Computed properties of Tl2Ga2AlSb5 (R3m)

Tl2Ga2AlSb5 was derived from In2Ga2AlP5 (R3m; itself made from GaP by substitution) by replacing P by Sb, then replacing In by Tl.

r2SCAN: meta-GGA DFT (our DFT code), gave the structure
PBEsol: plane-wave DFT (our DFT code), relaxed for itself
PET-OMAD-S: machine-learned potential, relaxed for itself
MVS: meta-GGA DFT (VASP), at the r2SCAN geometry

Computing times, on virtual CPUs of a shared AMD EPYC server
Method | k-points | One run
r2SCAN (our DFT code) | 8×8×8 | 1.9 min on 2 CPUs
PBEsol (our DFT code) | 8×8×8 | 2.2 min on 1 CPU
MVS (VASP) | 8×8×8 | not given
LAK (VASP) | 8×8×8 | not given
HSE06 (our DFT code) | 8×8×8 | 95 s on 16 CPUs
PET-OMAD-S | n/a | under 1 s on 1 CPU
One run is the wall time to compute the 10-atom cell from scratch, at fixed geometry with those k-points, plus any analysis of its bands, orbitals and charges, which differs between methods.

Spin-orbit coupling is left out of the properties listed below, though the crystal holds Sb and Tl. MVS is the meta-GGA “made very simple”, a forerunner of SCAN. The density of states is a broadened average over interpolated bands, and can be 20% or more from the value at the Fermi level itself.

The crystal is trigonal (R3m). Its primitive cell in POSCAR format:
Tl2Ga2AlSb5
1.0
2.2479 3.8934 0
-2.2479 3.8934 0
0 -2.5956 18.4188
Al Sb Ga Tl
1 5 2 2
Direct
0.6015 0.6015 0.8044
0.0463 0.0463 0.1389
0.4518 0.4518 0.3553
0.8478 0.8478 0.5435
0.2534 0.2534 0.7602
0.65 0.65 0.9502
0.9984 0.9984 0.9951
0.7998 0.7998 0.3994
0.3997 0.3997 0.1991
0.2012 0.2012 0.6037

Property | Method and value
Band gap (eV) | r2SCAN gives 0.00, PBEsol gives 0.00, MVS gives 0.54
Formation energy (eV/atom) | r2SCAN gives −0.076, PBEsol gives 0.028, PET-OMAD-S gives 0.023
Volume per atom (Å³) | r2SCAN gives 32.24, PBEsol gives 31.81, PET-OMAD-S gives 31.77
Bulk modulus (GPa) | PET-OMAD-S gives 43
Density of states at E_F (states/eV per atom) | r2SCAN gives 0.04, PBEsol gives 0.07
Highest phonon at Γ (cm⁻¹) | r2SCAN gives 309, PBEsol gives 304, PET-OMAD-S gives 302

It has no band gap in r2SCAN. It has none in HSE06 either.

At 0 K, r2SCAN finds no imaginary vibration at the zone centre.